Relaxed structures: RhIr3O8

In RhIr3O8, one Ir atom in 6 (site 2 of 2) was replaced by In or Bi. All runs used one cell of 24 atoms, in which the atoms and the lattice relaxed.

In substituting for Ir (site 2 of 2) in RhIr3O8 (Cmmm), 1 in 6, relaxed in PBEsol (VASP):
24
Lattice="0 0 -6.3956 0 6.3873 0 6.3393 -3.1936 3.1978" pbc="T T T"
O 1.584 3.194 -5.246
O 1.578 0 -4.42
Rh 3.21 0 -3.198
O 3.277 1.939 -3.198
In 1.598 3.194 -3.198
Ir 4.781 3.194 -3.198
O 3.277 4.448 -3.198
O 1.578 0 -1.975
O 4.754 0 -1.966
O 4.76 3.194 -1.232
O 1.584 3.194 -1.149
O 6.237 -1.258 0
O 3.154 -1.224 0
Ir 1.589 0 0
Ir 4.714 0 0
O 0.011 1.236 0
O 3.154 1.224 0
O 6.237 1.258 0
Ir 0.007 3.194 0
Rh 3.156 3.194 0
Ir 6.306 3.194 0
O 0.011 5.152 0
O 4.76 3.194 1.232
O 4.754 0 1.966

Bi substituting for Ir (site 2 of 2) in RhIr3O8 (Cmmm), 1 in 6, relaxed in PBEsol (VASP):
24
Lattice="0 0 -6.4372 0 6.433 0 6.3791 -3.2165 3.2186" pbc="T T T"
O 1.596 3.216 -5.311
O 1.587 0 -4.443
Rh 3.221 0 -3.219
Ir 6.356 0 -3.219
O 3.345 1.944 -3.219
Bi 1.616 3.216 -3.219
Ir 4.843 3.216 -3.219
O 3.345 4.489 -3.219
O 1.587 0 -1.994
O 4.768 0 -1.974
O 4.801 3.216 -1.246
O 1.596 3.216 -1.126
O 6.226 -1.277 0
O 3.164 -1.231 0
Ir 1.598 0 0
Ir 4.717 0 0
O 0.022 1.245 0
O 3.164 1.231 0
O 6.226 1.277 0
Rh 3.207 3.216 0
Ir 6.349 3.216 0
O 0.022 5.188 0
O 4.801 3.216 1.246
O 4.768 0 1.974
